Computed properties of Tl2Ga2SbBi3 (Pm)

This crystal was built from In2Ga2SbBi3 (Pm; itself made from InBi by substitution) by replacing In by Tl.

The geometry is from PBEsol (VASP, 450 eV cutoff) under symmetry constraints. Values from the machine-learned potential MACE-MPA-0 follow a separate relaxation.

Computing times, on virtual CPUs of a shared server
Method | k-points | One run
PBEsol (VASP) | 9×9×4 | 4.6 min on 2 CPUs
revTPSS (VASP) | 9×9×4 | 4.6 min on 8 CPUs
MACE-MPA-0 | n/a | under 1 s on 1 CPU
One run is the wall time to compute the 8-atom cell from scratch, at fixed geometry with those k-points, plus any analysis of its bands, orbitals and charges, which differs between methods.

The cell's proportions changed by 29% as it relaxed. The density of states is a broadened average over interpolated bands, and can be 20% or more from the value at the Fermi level itself.

data_Tl2Ga2SbBi3
_symmetry_space_group_name_H-M 'Pm'
_symmetry_Int_Tables_number 6
_cell_length_a 4.44
_cell_length_b 4.431
_cell_length_c 11.328
_cell_angle_alpha 90
_cell_angle_beta 95.08
_cell_angle_gamma 90
loop_
_atom_site_label
_atom_site_fract_x
_atom_site_fract_y
_atom_site_fract_z
Ga1 0.9839 0.5 0.2527
Ga2 0.0141 0 0.004
Tl1 0.857 0.5 0.7255
Tl2 0.1419 0 0.5146
Sb1 0.635 0.5 0.4479
Bi1 0.5737 0.5 0.0236
Bi2 0.426 0 0.2324
Bi3 0.3685 0 0.7992

Property | PBEsol | MACE-MPA-0
Formation energy (eV/atom) | 0.063 | 0.036
Volume per atom (Å³) | 27.75 | 30.50
Bulk modulus (GPa) | n/a | 28
Density of states at E_F (states/eV per atom) | 0.48 | n/a

It has no band gap in PBEsol.

At 0 K, MACE-MPA-0 finds no imaginary vibration in a supercell of 32 atoms. In PBEsol it is unstable against its elements.